Orthorhombic CaMgB8 from first principles

The starting structure is that of MgB4 (Pnma), with half of the Mg replaced by Ca in one ordered arrangement.

How was it computed?
Structure relaxed by PBE in the program VASP. Relaxed separately: the machine-learned potential PET-OMat-S.

Computing times, on virtual CPUs of a shared server
Method | k-points | One run
PBE (VASP) | 7×6×4 | not given
r2SCAN (GPAW) | 7×6×4 | 6.5 min on 8 CPUs
PET-OMat-S | n/a | under 1 s on 1 CPU
One run is the wall time to compute the 20-atom cell from scratch, at fixed geometry with those k-points, plus any analysis of its bands, orbitals and charges, which differs between methods.

What does the calculation predict?
Band gap (eV): PBE gives 0.05
Formation energy (eV/atom): PBE gives −0.215, PET-OMat-S gives −0.181
Volume per atom (Å³): PBE gives 9.42, PET-OMat-S gives 9.44
Bulk modulus (GPa): PET-OMat-S gives 149

What is known of its stability?
At 0 K, PET-OMat-S finds no imaginary vibration in a supercell of 80 atoms.

Where are the atoms?
The crystal is orthorhombic (Pmn21). Its primitive cell in POSCAR format:
CaMgB8
1.0
-4.3924 0 0
0 -5.4146 0
0 0 7.9243
B Mg Ca
16 2 2
Direct
0 0.9933 0.8292
0.5 0.5011 0.166
0 0.4989 0.666
0.5 0.0067 0.3292
0 0.8332 0.6354
0.5 0.6723 0.3608
0 0.3277 0.8608
0.5 0.1668 0.1354
0.8078 0.364 0.0704
0.308 0.1197 0.932
0.192 0.8803 0.432
0.6922 0.636 0.5704
0.692 0.1197 0.932
0.1922 0.364 0.0704
0.3078 0.636 0.5704
0.808 0.8803 0.432
0 0.3262 0.3665
0.5 0.6738 0.8665
0.5 0.1802 0.6374
0 0.8198 0.1374